Relaxed structures: AgCd2InSe4

In AgCd2InSe4, every In atom was replaced by Al or Sb. Each began in the structure of AgCd2InSe4, and the atoms and the lattice relaxed within its symmetry.

AgCd2InSe4 (Cm), relaxed in HSE06 (VASP):
{"group": "Cm", "cell": {"a": 15.875, "b": 4.317, "c": 7.525, "beta": 117.18}, "sites": [["Ag", "2a", 0.4978, 0.5, 0.0037], ["Cd", "2a", 0.2452, 0, 0.8961], ["Cd", "2a", 0.255, 0.5, 0.4266], ["In", "2a", 0.0031, 0.5, 0.4749], ["Se", "2a", 0.0533, 0, 0.7079], ["Se", "2a", 0.0683, 0.5, 0.222], ["Se", "2a", 0.3116, 0.5, 0.8105], ["Se", "2a", 0.3164, 0, 0.3024]]}

AgCd2InSe4 (Cm), relaxed in PBEsol+D3 (SIESTA):
{"group": "Cm", "cell": {"a": 15.17, "b": 4.301, "c": 7.192, "beta": 115.5}, "sites": [["Ag", "2a", 0.0012, 0, 0.0039], ["Cd", "2a", 0.2336, 0, 0.9005], ["Cd", "2a", 0.265, 0.5, 0.4573], ["In", "2a", 0.0019, 0.5, 0.4479], ["Se", "2a", 0.0443, 0, 0.6861], ["Se", "2a", 0.0793, 0.5, 0.1964], ["Se", "2a", 0.3123, 0, 0.3089], ["Se", "2a", 0.3131, 0.5, 0.8431]]}

AgCd2AlSe4 (Cm), relaxed in PBEsol+D3 (SIESTA):
{"group": "Cm", "cell": {"a": 14.39, "b": 4.184, "c": 7.016, "beta": 110.64}, "sites": [["Ag", "2a", 0.0032, 0, 0.9936], ["Al", "2a", 0.0016, 0.5, 0.443], ["Cd", "2a", 0.2246, 0, 0.9186], ["Cd", "2a", 0.2628, 0.5, 0.4679], ["Se", "2a", 0.0417, 0, 0.6483], ["Se", "2a", 0.0813, 0.5, 0.2015], ["Se", "2a", 0.312, 0.5, 0.8514], ["Se", "2a", 0.3237, 0, 0.3199]]}

AgCd2SbSe4 (Cm), unstable to distortion according to a learned potential, relaxed in PBEsol (VASP):
{"group": "Cm", "cell": {"a": 15.091, "b": 4.305, "c": 7.032, "beta": 107.75}, "sites": [["Ag", "2a", 0.0088, 0, 0.036], ["Cd", "2a", 0.228, 0.5, 0.378], ["Cd", "2a", 0.2716, 0, 0.8695], ["Sb", "2a", 0.478, 0, 0.5552], ["Se", "2a", 0.0452, 0.5, 0.2528], ["Se", "2a", 0.0845, 0, 0.7453], ["Se", "2a", 0.2963, 0, 0.2531], ["Se", "2a", 0.3384, 0.5, 0.7542]]}

AgCd2SbSe4 (Cm), unstable to distortion according to a learned potential, relaxed in r2SCAN (VASP):
{"group": "Cm", "cell": {"a": 15.434, "b": 4.348, "c": 7.173, "beta": 108.58}, "sites": [["Ag", "2a", 0.0051, 0, 0.0274], ["Cd", "2a", 0.2323, 0.5, 0.3846], ["Cd", "2a", 0.2691, 0, 0.8767], ["Sb", "2a", 0.4837, 0, 0.5429], ["Se", "2a", 0.0495, 0.5, 0.2521], ["Se", "2a", 0.083, 0, 0.7405], ["Se", "2a", 0.2959, 0, 0.2566], ["Se", "2a", 0.3321, 0.5, 0.7633]]}
